Relaxed structures: AuS

The outermost plane of S on both faces of a (10-10) film of AuS was replaced by O, Se or Te. The film has 12 atoms in its cell. They relaxed, at the in-plane lattice that an earlier step gave it.

A (10-10) film of AuS, about 10 Å thick, relaxed in PBEsol (GPAW):
12
Lattice="3.8383 0 0 0 6.7866 0 0 0 20.7022" pbc="T T F"
S 1.919 4.313 6.337
Au 1.919 6.473 7.173
Au 0 3.426 7.418
S 0 1.039 7.593
S 0 4.324 9.745
Au 0 6.722 9.828
Au 1.919 3.329 10.874
S 1.919 0.931 10.957
S 1.919 4.432 13.11
Au 1.919 0.033 13.284
Au 0 3.08 13.529
S 0 0.92 14.365

A (10-10) film of AuS, about 10 Å thick, with O for the outermost S, relaxed in PBEsol (GPAW):
12
Lattice="3.8383 0 0 0 6.7866 0 0 0 21.0293" pbc="T T F"
S 0 1.002 6.812
O 1.919 3.442 7.757
Au 1.919 0.316 7.992
Au 0 3.015 8.105
Au 0 0.362 9.88
S 0 4.586 9.907
S 1.919 1.193 11.122
Au 1.919 3.756 11.149
Au 1.919 6.409 12.924
Au 0 3.71 13.038
O 0 0.049 13.272
S 1.919 4.395 14.217

A (10-10) film of AuS, about 10 Å thick, with Se for the outermost S, relaxed in PBEsol (GPAW):
12
Lattice="3.8383 0 0 0 6.7866 0 0 0 21.0293" pbc="T T F"
Se 1.919 4.318 6.249
Au 1.919 6.522 7.27
Au 0 3.42 7.585
S 0 1.036 7.804
S 0 4.305 9.893
Au 0 6.697 10.014
Au 1.919 3.304 11.015
S 1.919 0.912 11.136
S 1.919 4.429 13.225
Au 1.919 0.027 13.444
Au 0 3.128 13.759
Se 0 0.925 14.78

A (10-10) film of AuS, about 10 Å thick, with Te for the outermost S, relaxed in PBEsol (GPAW):
12
Lattice="3.8383 0 0 0 6.7866 0 0 0 21.0293" pbc="T T F"
Te 1.919 4.358 5.934
Au 1.919 6.607 7.183
Au 0 3.425 7.523
S 0 1.038 7.879
S 0 4.245 9.859
Au 0 6.625 10.041
Au 1.919 3.232 10.989
S 1.919 0.852 11.171
S 1.919 4.431 13.15
Au 1.919 0.032 13.506
Au 0 3.213 13.846
Te 0 0.965 15.095
